Relaxed structures: InGaAs2

The amount of Ge in InGaAs2 was varied, by putting it in place of one Ga atom (site 2 of 2) in cells of 32 and 16 atoms. In each cell the atoms and the lattice relaxed.

InGaAs2 (Cm), relaxed in PBEsol (GPAW):
{"group": "Cm", "cell": {"a": 13.779, "b": 4.156, "c": 7.219, "beta": 99.92}, "sites": [["As", "2a", 0.0083, 0.5, 0.5159], ["As", "2a", 0.2465, 0, 0.7621], ["As", "2a", 0.2535, 0.5, 0.2377], ["As", "2a", 0.4919, 0.5, 0.9828], ["Ga", "2a", 0.0643, 0, 0.6927], ["Ga", "2a", 0.3101, 0.5, 0.9326], ["In", "2a", 0.0606, 0.5, 0.1829], ["In", "2a", 0.3149, 0, 0.4434]]}

Ge substituting for Ga (site 2 of 2) in InGaAs2 (Cm), 12.5% Ge, relaxed in PBEsol (GPAW):
32
Lattice="-6.8949 -6.2567 0.0034 -5.6572 2.1071 -7.141 8.149 -2.0822 -7.1158" pbc="T T T"
As -4.335 -6.225 -14.141
As -1.203 -4.12 -12.552
Ga 1.223 0.023 -12.044
As -5.135 -4.139 -10.805
As 1.768 -2.071 -10.806
In -2.559 -4.169 -10.276
In 4.345 -2.073 -10.274
In -2.558 -0.003 -10.295
As -1.951 -6.246 -8.814
As -8.847 -4.151 -8.842
As -1.948 -2.077 -8.832
In 0.647 -6.229 -8.426
In -6.241 -4.162 -8.418
In 0.644 -2.081 -8.429
As -5.553 -6.251 -7.009
As 1.339 -4.156 -6.995
As -5.565 -2.065 -7.014
Ge -10.013 -4.155 -6.651
Ga -3.116 -2.097 -6.662
Ga -3.105 -6.244 -6.636
Ga 3.787 -4.139 -6.643
As -2.453 -4.165 -5.422
As 4.453 -2.064 -5.419
As -2.447 -0.012 -5.434
Ga -0.023 -4.166 -4.931
Ga -6.909 -2.08 -4.943
Ga -0.003 0.012 -4.942
As -6.372 -4.161 -3.68
As 0.525 -2.078 -3.681
In -3.798 -4.154 -3.154
As -3.196 -2.073 -1.696
In -0.599 -2.101 -1.311

Ge substituting for Ga (site 2 of 2) in InGaAs2 (Cm), 25% Ge, relaxed in PBEsol (GPAW):
16
Lattice="-6.8981 2.1001 0.0005 0.0027 8.4091 0.0111 1.2506 -4.2136 -7.134" pbc="T T T"
As -5.565 2.094 -7.014
As -5.551 6.286 -7.015
Ga -3.118 2.098 -6.662
Ge -3.084 -2.109 -6.617
As -2.453 0.037 -5.423
As -2.439 4.157 -5.425
Ga -0.013 -0.005 -4.938
Ga 0.002 4.197 -4.924
As 0.518 -2.106 -3.696
As 0.518 2.091 -3.684
In -3.811 -0.009 -3.151
In -3.806 4.208 -3.148
As -3.198 2.093 -1.693
As -3.197 6.304 -1.696
In -0.587 2.109 -1.296
In -0.6 6.295 -1.305

Ge substituting for Ga (site 2 of 2) in InGaAs2 (Cm), 25% Ge, relaxed in r2SCAN (VASP):
16
Lattice="-6.9057 2.1062 -0.0009 0.0014 8.4294 0.0117 1.251 -4.2245 -7.1476" pbc="T T T"
As -5.564 2.099 -7.018
As -5.558 6.302 -7.022
Ga -3.12 2.101 -6.668
Ge -3.084 -2.114 -6.626
As -2.446 0.049 -5.436
As -2.435 4.156 -5.441
Ga -0.011 -0.001 -4.952
Ga 0 4.203 -4.939
As 0.508 -2.112 -3.717
As 0.516 2.097 -3.7
In -3.818 -0.008 -3.161
In -3.81 4.218 -3.156
As -3.212 2.098 -1.692
As -3.215 6.32 -1.689
In -0.59 2.115 -1.298
In -0.605 6.308 -1.308

Ge substituting for Ga (site 2 of 2) in InGaAs2 (Cm), 25% Ge, relaxed in PBE (CP2K):
16
Lattice="-7.0223 2.1303 -0.0051 0.0057 8.5395 0.0133 1.2655 -4.2802 -7.2745" pbc="T T T"
As -5.662 6.38 -7.156
As -5.656 2.123 -7.148
Ge -3.154 -2.138 -6.762
Ga -3.168 2.141 -6.785
As -2.494 0.036 -5.529
As -2.482 4.232 -5.525
Ga -0.016 -0.028 -5.049
Ga -0.001 4.248 -5.028
As 0.523 -2.154 -3.776
As 0.516 2.109 -3.768
In -3.884 -0.01 -3.212
In -3.889 4.282 -3.206
As -3.258 2.131 -1.728
As -3.259 6.405 -1.714
In -0.595 2.149 -1.325
In -0.611 6.388 -1.333
